Relaxed structures: La2Pt3AuSi4

One point defect at a time was put into La2Pt3AuSi4: Pt-on-Si antisite (site 1 of 3); La interstitial. The perfect cell has 30 atoms. Its lattice was held, and the atoms relaxed.

La2Pt3AuSi4 (P-4m2), relaxed in r2SCAN:
{"group": "P-4m2", "cell": {"a": 4.327, "c": 9.927}, "sites": [["Au", "1b", 0.5, 0.5, 0], ["La", "2g", 0, 0.5, 0.7447], ["Pt", "1a", 0, 0, 0], ["Pt", "2g", 0, 0.5, 0.3832], ["Si", "1c", 0.5, 0.5, 0.5], ["Si", "1d", 0, 0, 0.5], ["Si", "2g", 0, 0.5, 0.1355]]}

La2Pt3AuSi4 (P-4m2), relaxed in PBEsol:
{"group": "P-4m2", "cell": {"a": 4.295, "c": 9.856}, "sites": [["Au", "1b", 0.5, 0.5, 0], ["La", "2g", 0, 0.5, 0.7444], ["Pt", "1a", 0, 0, 0], ["Pt", "2g", 0, 0.5, 0.3826], ["Si", "1c", 0.5, 0.5, 0.5], ["Si", "1d", 0, 0, 0.5], ["Si", "2g", 0, 0.5, 0.1361]]}

La2Pt3AuSi4 (P-4m2), relaxed in r2SCAN+rVV10:
{"group": "P-4m2", "cell": {"a": 4.312, "c": 9.905}, "sites": [["Au", "1b", 0.5, 0.5, 0], ["La", "2g", 0, 0.5, 0.7448], ["Pt", "1a", 0, 0, 0], ["Pt", "2g", 0, 0.5, 0.3828], ["Si", "1c", 0.5, 0.5, 0.5], ["Si", "1d", 0, 0, 0.5], ["Si", "2g", 0, 0.5, 0.1356]]}

A neutral Pt-on-Si antisite (site 1 of 3) in La2Pt3AuSi4 (P-4m2), 30-atom cell, relaxed in r2SCAN:
{"group": "C222", "cell": {"a": 6.12, "b": 18.36, "c": 9.927}, "sites": [["Au", "2b", 0, 0.5, 0], ["Au", "4g", 0, 0.1679, 0], ["La", "4k", 0.25, 0.25, 0.7484], ["La", "8l", 0.245, 0.4169, 0.2566], ["Pt", "2a", 0, 0, 0], ["Pt", "2c", 0, 0.5, 0.5], ["Pt", "4g", 0, 0.3367, 0], ["Pt", "4k", 0.25, 0.25, 0.3792], ["Pt", "8l", 0.2272, 0.0894, 0.6229], ["Si", "2d", 0, 0, 0.5], ["Si", "4h", 0, 0.1736, 0.5], ["Si", "4h", 0, 0.3355, 0.5], ["Si", "4k", 0.25, 0.25, 0.1338], ["Si", "8l", 0.2442, 0.0839, 0.8661]]}

A neutral Pt-on-Si antisite (site 1 of 3) in La2Pt3AuSi4 (P-4m2), 30-atom cell, relaxed in PBEsol:
{"group": "C222", "cell": {"a": 6.074, "b": 18.221, "c": 9.856}, "sites": [["Au", "2b", 0, 0.5, 0], ["Au", "4g", 0, 0.1679, 0], ["La", "4k", 0.25, 0.25, 0.7473], ["La", "8l", 0.2448, 0.4171, 0.2566], ["Pt", "2a", 0, 0, 0], ["Pt", "2c", 0, 0.5, 0.5], ["Pt", "4g", 0, 0.3355, 0], ["Pt", "4k", 0.25, 0.25, 0.3792], ["Pt", "8l", 0.2277, 0.0891, 0.6238], ["Si", "2d", 0, 0, 0.5], ["Si", "4h", 0, 0.173, 0.5], ["Si", "4h", 0, 0.3362, 0.5], ["Si", "4k", 0.25, 0.25, 0.1348], ["Si", "8l", 0.2453, 0.0841, 0.8662]]}

A neutral Pt-on-Si antisite (site 1 of 3) in La2Pt3AuSi4 (P-4m2), 30-atom cell, relaxed in r2SCAN+rVV10:
{"group": "C222", "cell": {"a": 6.098, "b": 18.293, "c": 9.905}, "sites": [["Au", "2b", 0, 0.5, 0], ["Au", "4g", 0, 0.1679, 0], ["La", "4k", 0.25, 0.25, 0.7484], ["La", "8l", 0.2448, 0.417, 0.2564], ["Pt", "2a", 0, 0, 0], ["Pt", "2c", 0, 0.5, 0.5], ["Pt", "4g", 0, 0.3364, 0], ["Pt", "4k", 0.25, 0.25, 0.3789], ["Pt", "8l", 0.2275, 0.0893, 0.6232], ["Si", "2d", 0, 0, 0.5], ["Si", "4h", 0, 0.1734, 0.5], ["Si", "4h", 0, 0.3356, 0.5], ["Si", "4k", 0.25, 0.25, 0.1341], ["Si", "8l", 0.2444, 0.0839, 0.866]]}

A neutral La interstitial in La2Pt3AuSi4 (P-4m2), 30-atom cell, relaxed in r2SCAN:
31
Lattice="4.3275 4.3275 0 -4.3275 8.655 0 0 0 9.9268" pbc="T T T"
Au -2.041 6.233 0.088
Au 2.041 6.742 0.087
Pt 0.081 4.298 0.188
Pt -0.081 8.676 0.188
Pt 0 12.979 0.21
La -2.164 10.815 0.848
Si 2.196 4.796 1.492
Si -2.196 8.179 1.492
Si 2.164 8.651 1.546
La 0 6.488 2.681
La -0.11 2.21 2.774
La 0.109 10.765 2.773
Pt 2.178 4.319 3.897
Pt -2.179 8.656 3.897
Pt 2.164 8.651 3.924
Si -2.152 6.451 5.033
Si 2.153 6.524 5.033
Si -2.164 10.815 5.029
Si 0.013 4.357 5.058
Si -0.013 8.618 5.058
Si 0 12.979 5.07
Pt -0.009 2.205 6.16
Pt 0 6.488 6.203
Pt 0.009 10.77 6.159
La 2.206 4.769 7.451
La -2.206 8.206 7.451
La 2.164 8.651 7.451
Au -2.163 10.815 7.855
Si 0 6.488 8.688
Si -0.087 2.214 8.79
Si 0.087 10.761 8.792

A neutral La interstitial in La2Pt3AuSi4 (P-4m2), 30-atom cell, relaxed in PBEsol:
31
Lattice="4.2948 4.2948 0 -4.2948 8.5895 0 0 0 9.8559" pbc="T T T"
Au -2.022 6.178 0.069
Au 2.025 6.696 0.069
Pt 0.086 4.271 0.187
Pt 4.292 4.293 0.208
Pt -0.086 8.605 0.187
La -2.147 10.733 0.886
Si 2.178 4.771 1.475
Si -2.182 8.106 1.472
Si 2.148 8.585 1.537
La -0.001 6.439 2.666
La -0.107 2.195 2.752
La 0.107 10.682 2.752
Pt 2.169 4.282 3.853
Pt -2.169 8.596 3.852
Pt 2.147 8.586 3.894
Si 0.018 4.316 5.017
Si -2.147 6.409 4.995
Si 2.147 6.468 4.996
Si -0.018 8.561 5.016
Si -2.147 10.733 4.994
Si 0 12.881 5.041
Pt 0.003 2.188 6.141
Pt 0 6.439 6.15
Pt -0.003 10.689 6.139
La 2.183 4.724 7.379
La -2.184 8.152 7.379
La 2.147 8.586 7.384
Au -2.145 10.732 7.859
Si 0.001 6.439 8.605
Si -0.098 2.186 8.737
Si 0.1 10.694 8.741

A neutral La interstitial in La2Pt3AuSi4 (P-4m2), 30-atom cell, relaxed in r2SCAN+rVV10:
31
Lattice="4.3116 4.3116 0 -4.3116 8.6233 0 0 0 9.9048" pbc="T T T"
Au -2.036 6.211 0.084
Au 2.036 6.716 0.084
Pt 0.081 4.287 0.187
Pt -0.08 8.641 0.187
Pt 0 12.932 0.207
La -2.156 10.775 0.853
Si 2.189 4.779 1.489
Si -2.189 8.148 1.489
Si 2.156 8.619 1.542
La 0 6.464 2.675
La -0.105 2.202 2.766
La 0.105 10.725 2.766
Pt 2.172 4.302 3.884
Pt -2.172 8.626 3.883
Pt 2.156 8.62 3.913
Si 0.014 4.34 5.047
Si -2.146 6.43 5.022
Si 2.146 6.498 5.022
Si -0.014 8.587 5.046
Si -2.156 10.775 5.02
Si 0 12.931 5.061
Pt -0.007 2.197 6.153
Pt 0 6.464 6.19
Pt 0.007 10.73 6.153
La 2.196 4.749 7.434
La -2.196 8.179 7.434
La 2.156 8.62 7.434
Au -2.155 10.775 7.847
Si 0 6.464 8.666
Si -0.089 2.206 8.77
Si 0.089 10.722 8.77
